Relaxed structures: BaMgS2

Films of BaMgS2 were cut with (001), (010) or (100) faces. Each has the bulk's composition, and bare surfaces. Indices refer to the conventional cell of the ordered crystal (Pmmn). The in-plane lattice was held at the bulk's, and all atoms relaxed.

The (001) surface of BaMgS2 (Pmmn), 9.4 Å film, relaxed in HSE06:
8
Lattice="4.2367 0 0 0 5.0451 0 0 0 19.5914" pbc="T T F"
S 2.118 2.523 6.488
Ba 0 0 6.764
Mg 2.118 2.523 8.927
S 2.118 0 9.23
S 0 2.523 10.362
Mg 0 0 10.664
Ba 2.118 2.523 12.827
S 0 0 13.104

The (001) surface of BaMgS2 (Pmmn), 9.4 Å film, relaxed in PBEsol:
8
Lattice="4.1733 0 0 0 5.0162 0 0 0 19.5914" pbc="T T F"
S 2.087 2.508 6.487
Ba 0 0 6.773
Mg 2.087 2.508 8.922
S 2.087 0 9.202
S 0 2.508 10.39
Mg 0 0 10.67
Ba 2.087 2.508 12.818
S 0 0 13.104

The (001) surface of BaMgS2 (Pmmn), 9.4 Å film, relaxed in r2SCAN:
8
Lattice="4.2479 0 0 0 5.0542 0 0 0 19.5914" pbc="T T F"
S 2.124 2.527 6.487
Ba 0 0 6.757
Mg 2.124 2.527 8.931
S 2.124 0 9.234
S 0 2.527 10.358
Mg 0 0 10.66
Ba 2.124 2.527 12.834
S 0 0 13.104

The (010) surface of BaMgS2 (Pmmn), 12.5 Å film, relaxed in HSE06:
20
Lattice="9.4963 0 0 0 4.2367 0 0 0 23.0323" pbc="T T F"
S 4.173 0 6.247
Mg 5.641 2.118 6.524
Ba 1.619 2.118 6.736
S 8.081 2.118 6.679
Mg 3.951 0 8.888
S 1.482 0 8.995
Ba 7.807 0 8.986
S 5.228 2.118 8.982
S 4.164 0 11.516
Ba 1.679 2.118 11.516
Mg 5.556 2.118 11.516
S 8.034 2.118 11.516
S 1.482 0 14.037
Ba 7.807 0 14.046
S 5.228 2.118 14.05
Mg 3.951 0 14.144
Ba 1.619 2.118 16.296
S 8.081 2.118 16.353
Mg 5.641 2.118 16.508
S 4.173 0 16.785

The (010) surface of BaMgS2 (Pmmn), 12.5 Å film, relaxed in PBEsol:
20
Lattice="9.4386 0 0 0 4.1733 0 0 0 23.0323" pbc="T T F"
S 4.116 0 6.272
Mg 5.611 2.087 6.536
S 8.053 2.087 6.709
Ba 1.607 2.087 6.773
Mg 3.919 0 8.903
S 1.452 0 9.018
Ba 7.76 0 9.011
S 5.239 2.087 8.998
S 4.105 0 11.516
Ba 1.66 2.087 11.516
Mg 5.53 2.087 11.516
S 8.009 2.087 11.516
S 1.452 0 14.015
Ba 7.76 0 14.021
S 5.239 2.087 14.035
Mg 3.919 0 14.13
Ba 1.607 2.087 16.259
S 8.053 2.087 16.323
Mg 5.611 2.087 16.496
S 4.116 0 16.76

The (010) surface of BaMgS2 (Pmmn), 12.5 Å film, relaxed in r2SCAN:
20
Lattice="9.5075 0 0 0 4.2479 0 0 0 23.0323" pbc="T T F"
S 4.185 0 6.24
Mg 5.645 2.124 6.517
Ba 1.624 2.124 6.718
S 8.088 2.124 6.666
Mg 3.956 0 8.888
S 1.484 0 8.991
Ba 7.813 0 8.983
S 5.229 2.124 8.977
S 4.178 0 11.516
Ba 1.68 2.124 11.516
Mg 5.56 2.124 11.516
S 8.042 2.124 11.516
S 1.484 0 14.041
Ba 7.813 0 14.049
Mg 3.956 0 14.144
S 5.229 2.124 14.055
Ba 1.624 2.124 16.315
S 8.088 2.124 16.367
Mg 5.645 2.124 16.515
S 4.185 0 16.793

The (100) surface of BaMgS2 (Pmmn), 12.5 Å film, relaxed in HSE06:
24
Lattice="5.0451 0 0 0 9.4963 0 0 0 23.4332" pbc="T T F"
S 0 4.981 6.212
Mg 2.523 5.699 6.5
Ba 2.523 1.597 6.647
S 2.523 8.106 6.629
S 0 1.431 8.434
Mg 0 3.934 8.438
Ba 0 7.776 8.403
S 2.523 4.176 8.55
S 0 5.299 10.621
Ba 2.523 1.649 10.747
Mg 2.523 5.575 10.682
S 2.523 8.044 10.728
S 0 1.452 12.705
Ba 0 7.847 12.686
Mg 0 3.921 12.752
S 2.523 4.198 12.812
S 0 5.32 14.883
Ba 2.523 1.72 15.03
Mg 2.523 5.562 14.995
S 2.523 8.065 14.999
S 0 1.39 16.805
Ba 0 7.899 16.787
Mg 0 3.797 16.933
S 2.523 4.515 17.221

The (100) surface of BaMgS2 (Pmmn), 12.5 Å film, relaxed in PBEsol:
24
Lattice="5.0162 0 0 0 9.4386 0 0 0 23.4332" pbc="T T F"
S 0 4.973 6.281
Mg 2.508 5.666 6.568
Ba 2.508 1.583 6.716
S 2.508 8.076 6.719
S 0 1.398 8.484
Mg 0 3.898 8.49
Ba 0 7.728 8.459
S 2.508 4.115 8.601
S 0 5.299 10.636
Mg 2.508 5.55 10.699
S 2.508 8.014 10.746
Ba 2.508 1.63 10.754
S 0 1.424 12.688
Mg 0 3.888 12.735
Ba 0 7.808 12.679
S 2.508 4.139 12.797
S 0 5.324 14.833
Mg 2.508 5.541 14.943
S 2.508 8.04 14.95
Ba 2.508 1.711 14.974
S 0 1.363 16.714
Ba 0 7.856 16.717
Mg 0 3.773 16.865
S 2.508 4.465 17.152

The (100) surface of BaMgS2 (Pmmn), 12.5 Å film, relaxed in r2SCAN:
24
Lattice="5.0542 0 0 0 9.5075 0 0 0 23.4332" pbc="T T F"
S 0 4.976 6.194
Mg 2.527 5.706 6.483
Ba 2.527 1.616 6.62
S 2.527 8.118 6.616
S 0 1.44 8.436
Mg 0 3.945 8.435
Ba 0 7.789 8.406
S 2.527 4.196 8.541
S 0 5.302 10.622
Ba 2.527 1.654 10.733
Mg 2.527 5.581 10.679
S 2.527 8.053 10.722
S 0 1.454 12.711
Ba 0 7.853 12.7
Mg 0 3.926 12.754
S 2.527 4.206 12.811
S 0 5.311 14.892
Ba 2.527 1.719 15.027
Mg 2.527 5.563 14.998
S 2.527 8.067 14.997
S 0 1.39 16.817
Ba 0 7.892 16.813
Mg 0 3.801 16.95
S 2.527 4.532 17.239
